Crystal record: MnSn4 (Im-3m)

MnSn4 was built from MnGa4 (Im-3m) by replacing Ga by Ge, then replacing Ge by Sn.

How was it computed?
Our DFT code relaxed the cell in PBEsol, with our DFT code's soft PAW datasets, plane waves to 420 eV, Gaussian smearing of 0.1 eV. A copy was also relaxed with the hybrid HSE06 (our DFT code) and the machine-learned potential MACE-MPA-0.

Computing times, on virtual CPUs of a shared AMD EPYC server
Method | k-points | One run
PBEsol (our DFT code) | 10×10×10 | 43 s on 1 CPU
r2SCAN (our DFT code) | 10×10×10 | 42 s on 1 CPU
HSE06 (our DFT code) | 8×8×8 | 57 s on 12 CPUs
MACE-MPA-0 | n/a | under 1 s on 1 CPU
PBEsol+DMFT (w2dynamics) | 10×10×10 | not given
One run is the wall time to compute the 5-atom cell from scratch, at fixed geometry with those k-points, plus any analysis of its bands, orbitals and charges, which differs between methods. DMFT's k-points and times are for primitive cells, which can have fewer atoms, and one run covers its bands and all the iterations of its loop.

The formation energy's elemental references include antiferromagnetic fcc Mn. HSE06 tends to make a metal's bands too wide and its moments too large, so a GGA is often nearer to measurement. Bulk MnSn4 was computed with parallel spins. At its relaxed geometry under PBEsol, the lower of two antiparallel starts ends about 175 meV per magnetic atom higher, and no other order was tried.

Where are the atoms?
The crystal is cubic (Im-3m). Its primitive cell in JSON:
{"lattice_angstrom": [[-3.1297, 3.1297, 3.1297], [3.1297, -3.1297, 3.1297], [3.1297, 3.1297, -3.1297]], "species": ["Mn", "Sn", "Sn", "Sn", "Sn"], "fractional": [[0.0, 0.0, 0.0], [0.5, 0.5, 0.5], [0.5, 0.0, 0.0], [0.0, 0.0, 0.5], [0.0, 0.5, 0.0]]}

What is known of its stability?
At 0 K, PBEsol finds it unstable, with imaginary vibration at the zone centre (down to 27i cm⁻¹), though r2SCAN in our DFT code finds no imaginary vibration at the zone centre. In PBEsol it is unstable against its elements.

What does the calculation predict?
Property | PBEsol | HSE06 | MACE-MPA-0
Formation energy (eV/atom) | 0.068 | 0.111 | 0.071
Spin moment per atom (μB) | 0.66 | 0.80 | n/a
Volume per atom (Å³) | 24.52 | 26.35 | 25.08
Bulk modulus (GPa) | 56 | 50 | 44

It has no band gap in PBEsol, and the states at the Fermi level are mainly Sn p and Mn d. It has none in HSE06 either. OFR2 in the program VASP has no result, as it failed a test of convergence. Dynamical mean-field theory (PBEsol+DMFT in w2dynamics; U = 6 eV and J = 0.76 eV on Mn d) describes the paramagnet at 600 K. Such results depend on U and J. The paramagnet is a bad metal, in which d electrons of Mn scatter too strongly to form quasiparticles, so it has no mass enhancement. It has unscreened d moments of up to 2.9 μB.